Relaxed structures: CuReO4

In CuReO4, every Cu atom was replaced by Li or Ag. Each began in the structure of CuReO4, and the atoms and the lattice relaxed within its symmetry.

CuReO4 (I41cd), relaxed in r2SCAN:
{"group": "I4_1cd", "cell": {"a": 13.777, "c": 7.529}, "sites": [["Cu", "16b", 0.1117, 0.1556, 0.8052], ["O", "16b", 0.0213, 0.3709, 0.9736], ["O", "16b", 0.0353, 0.1494, 0.344], ["O", "16b", 0.1269, 0.2624, 0.6484], ["O", "16b", 0.1577, 0.3367, 0.2972], ["Re", "16b", 0.1034, 0.3578, 0.5037]]}

CuReO4 (I41cd), relaxed in PBEsol:
{"group": "I4_1cd", "cell": {"a": 13.79, "c": 7.492}, "sites": [["Cu", "16b", 0.1085, 0.1551, 0.8059], ["O", "16b", 0.0225, 0.3704, 0.9752], ["O", "16b", 0.036, 0.1487, 0.3437], ["O", "16b", 0.1261, 0.2609, 0.6492], ["O", "16b", 0.1558, 0.3364, 0.2944], ["Re", "16b", 0.1025, 0.3567, 0.5036]]}

CuReO4 (I41cd), relaxed in r2SCAN+D3(BJ):
{"group": "I4_1cd", "cell": {"a": 13.664, "c": 7.501}, "sites": [["Cu", "16b", 0.1136, 0.1544, 0.8046], ["O", "16b", 0.02, 0.3727, 0.9715], ["O", "16b", 0.0346, 0.1525, 0.3454], ["O", "16b", 0.1279, 0.2624, 0.6495], ["O", "16b", 0.1609, 0.336, 0.2973], ["Re", "16b", 0.1055, 0.3583, 0.5036]]}

CuReO4 (I41cd), relaxed in HSE06:
{"group": "I4_1cd", "cell": {"a": 14.196, "c": 7.601}, "sites": [["Cu", "16b", 0.1096, 0.1586, 0.8039], ["O", "16b", 0.0216, 0.3699, 0.9766], ["O", "16b", 0.0391, 0.1422, 0.3417], ["O", "16b", 0.1218, 0.2656, 0.6445], ["O", "16b", 0.1496, 0.3389, 0.3011], ["Re", "16b", 0.0982, 0.3581, 0.5042]]}

CuReO4 (I41cd), relaxed in PBE0:
{"group": "I4_1cd", "cell": {"a": 14.186, "c": 7.605}, "sites": [["Cu", "16b", 0.1101, 0.1586, 0.8038], ["O", "16b", 0.0214, 0.3702, 0.9769], ["O", "16b", 0.0391, 0.1427, 0.3416], ["O", "16b", 0.1222, 0.2656, 0.6443], ["O", "16b", 0.1497, 0.3388, 0.3012], ["Re", "16b", 0.0985, 0.3582, 0.5042]]}

LiReO4 (I41cd), relaxed in PBEsol:
{"group": "I4_1cd", "cell": {"a": 13.745, "c": 7.564}, "sites": [["Li", "16b", 0.1071, 0.1561, 0.8092], ["O", "16b", 0.0235, 0.3679, 0.9751], ["O", "16b", 0.0354, 0.1453, 0.3415], ["O", "16b", 0.1263, 0.2624, 0.6456], ["O", "16b", 0.154, 0.3371, 0.2978], ["Re", "16b", 0.1009, 0.3571, 0.5028]]}

LiReO4 (I41cd), relaxed in HSE06:
{"group": "I4_1cd", "cell": {"a": 13.923, "c": 7.515}, "sites": [["Li", "16b", 0.1046, 0.1558, 0.8072], ["O", "16b", 0.0237, 0.3684, 0.9752], ["O", "16b", 0.0366, 0.1414, 0.3416], ["O", "16b", 0.1227, 0.2649, 0.6454], ["O", "16b", 0.1504, 0.3392, 0.2992], ["Re", "16b", 0.0982, 0.3581, 0.5035]]}

LiReO4 (I41cd), relaxed in PBE0:
{"group": "I4_1cd", "cell": {"a": 13.913, "c": 7.518}, "sites": [["Li", "16b", 0.1048, 0.1558, 0.8073], ["O", "16b", 0.0236, 0.3686, 0.9753], ["O", "16b", 0.0365, 0.1418, 0.3415], ["O", "16b", 0.1229, 0.2648, 0.6453], ["O", "16b", 0.1506, 0.3391, 0.2991], ["Re", "16b", 0.0984, 0.3581, 0.5035]]}

AgReO4 (I41cd), relaxed in PBEsol:
{"group": "I4_1cd", "cell": {"a": 13.316, "c": 9.059}, "sites": [["Ag", "16b", 0.1244, 0.192, 0.8448], ["O", "16b", 0.0333, 0.3357, 0.9656], ["O", "16b", 0.0442, 0.1243, 0.3278], ["O", "16b", 0.1307, 0.2444, 0.6116], ["O", "16b", 0.1584, 0.332, 0.3268], ["Re", "16b", 0.0956, 0.3423, 0.4954]]}

AgReO4 (I41cd), relaxed in r2SCAN+D3(BJ):
{"group": "I4_1cd", "cell": {"a": 12.921, "c": 9.353}, "sites": [["Ag", "16b", 0.132, 0.1992, 0.8444], ["O", "16b", 0.0314, 0.3502, 0.9532], ["O", "16b", 0.0411, 0.131, 0.3374], ["O", "16b", 0.1243, 0.2421, 0.6032], ["O", "16b", 0.1607, 0.172, 0.0887], ["Re", "16b", 0.0989, 0.348, 0.4952]]}

AgReO4 (I41cd), relaxed in HSE06 (doubtful: it relaxed to a cell whose proportions differ from the given one's by over 8%):
{"group": "I4_1cd", "cell": {"a": 13.979, "c": 9.064}, "sites": [["Ag", "16b", 0.1152, 0.1842, 0.8434], ["O", "16b", 0.0305, 0.331, 0.9705], ["O", "16b", 0.0485, 0.1161, 0.3219], ["O", "16b", 0.1294, 0.253, 0.6128], ["O", "16b", 0.148, 0.3314, 0.3277], ["Re", "16b", 0.0912, 0.3421, 0.4959]]}
